Relaxed structures: B2NP

Films of B2NP with (11-20) faces were cut to different thicknesses. Each has the bulk's composition, and bare surfaces. Indices refer to the conventional cell of the ordered crystal (R3m). The in-plane lattice was held at the bulk's, and all atoms relaxed.

The (11-20) surface of B2NP (R3m), 5.8 Å film, relaxed in r2SCAN (VASP):
16
Lattice="5.092 -0.0082 0 -1.6524 4.7569 0 0 0 17.3134" pbc="T T F"
P 4.173 0.564 5.936
B -0.53 2.319 6.636
N 0.758 3.06 6.708
B 0.868 4.59 6.784
B 1.739 2.18 7.278
N 1.541 0.698 7.373
B 0.089 0.179 7.605
P 3.4 3.031 7.918
P 4.227 0.652 9.395
B -0.737 2.558 9.709
N 0.715 3.077 9.941
B 0.913 4.558 10.035
B 1.694 2.212 10.53
N 1.584 0.681 10.606
B -1.356 4.697 10.678
P 3.346 2.942 11.377

The (11-20) surface of B2NP (R3m), 7.2 Å film, relaxed in r2SCAN (VASP):
20
Lattice="5.092 -0.0082 0 -1.6524 4.7569 0 0 0 18.7512" pbc="T T F"
P 4.254 0.527 6.072
B -0.509 2.324 6.645
N 0.755 3.066 6.82
B 0.903 4.558 6.948
B 0.121 0.113 7.811
P 3.371 3.002 7.857
N 1.646 0.591 7.969
B 1.547 2.384 7.991
P 4.238 0.625 9.376
B -0.68 2.493 9.376
N 0.828 2.942 9.376
B 0.709 4.74 9.376
N 1.646 0.591 10.783
B 1.547 2.384 10.76
B 0.121 0.113 10.94
P 3.371 3.002 10.894
B 0.903 4.558 11.804
N 0.755 3.066 11.931
B -0.509 2.324 12.106
P 4.254 0.527 12.68

The (11-20) surface of B2NP (R3m), 8.6 Å film, relaxed in r2SCAN (VASP):
24
Lattice="5.092 -0.0082 0 -1.6524 4.7569 0 0 0 20.189" pbc="T T F"
P 4.245 0.524 6.039
B -0.502 2.307 6.65
N 0.76 3.056 6.858
B 0.905 4.56 6.959
B 0.124 0.11 7.766
P 3.385 2.999 7.86
N 1.642 0.598 7.951
B 1.569 2.358 7.991
P 4.235 0.619 9.31
B -0.677 2.48 9.386
B 0.718 4.739 9.426
N 0.827 2.959 9.45
N 1.653 0.581 10.739
B 0.149 0.101 10.803
B 1.544 2.361 10.763
P 3.409 2.998 10.88
N 0.816 2.977 12.238
B 0.743 4.736 12.198
P 4.212 0.62 12.329
B -0.702 2.489 12.423
B 1.731 2.181 13.23
N 1.587 0.677 13.331
B -1.328 4.686 13.539
P 3.419 2.902 14.15

The (11-20) surface of B2NP (R3m), 10.1 Å film, relaxed in r2SCAN (VASP):
28
Lattice="5.092 -0.0082 0 -1.6524 4.7569 0 0 0 21.6268" pbc="T T F"
P 4.254 0.518 6.048
B -0.494 2.307 6.639
N 0.764 3.056 6.863
B 0.909 4.558 6.973
B 0.129 0.1 7.775
P 3.386 2.992 7.838
N 1.647 0.594 7.981
B 1.57 2.36 8.007
P 4.245 0.613 9.316
B -0.675 2.472 9.349
N 0.824 2.96 9.452
B 0.728 4.722 9.453
B 0.152 0.084 10.813
N 1.661 0.569 10.813
B 1.527 2.399 10.813
P 3.393 2.991 10.813
N 0.824 2.96 12.175
B 0.728 4.722 12.173
P 4.245 0.613 12.311
B -0.675 2.472 12.277
N 1.647 0.594 13.646
B 1.57 2.36 13.62
P 3.386 2.992 13.789
B 0.129 0.1 13.852
B 0.909 4.558 14.654
N 0.764 3.056 14.763
B -0.494 2.307 14.988
P 4.254 0.518 15.579

The (11-20) surface of B2NP (R3m), 10.1 Å film, relaxed in LDA (Quantum ESPRESSO):
28
Lattice="5.0553 -0.0002 0 -1.6332 4.7016 0 0 0 21.6268" pbc="T T F"
P 4.224 0.503 6.091
B -0.477 2.272 6.681
N 0.762 3.025 6.916
B 0.917 4.512 7.024
B 0.139 0.113 7.805
P 3.362 2.964 7.864
N 1.635 0.602 8.024
B 1.558 2.327 8.052
P 4.205 0.609 9.329
B -0.654 2.452 9.361
N 0.823 2.93 9.466
B 0.718 4.669 9.46
B 0.155 0.094 10.813
N 1.643 0.578 10.813
B 1.515 2.354 10.813
P 3.368 2.96 10.813
N 0.823 2.93 12.161
B 0.718 4.669 12.166
P 4.205 0.609 12.298
B -0.654 2.452 12.265
N 1.635 0.602 13.602
B 1.558 2.327 13.574
B 0.139 0.113 13.822
P 3.362 2.964 13.762
B 0.917 4.512 14.602
N 0.762 3.025 14.711
B -0.477 2.272 14.946
P 4.224 0.503 15.536
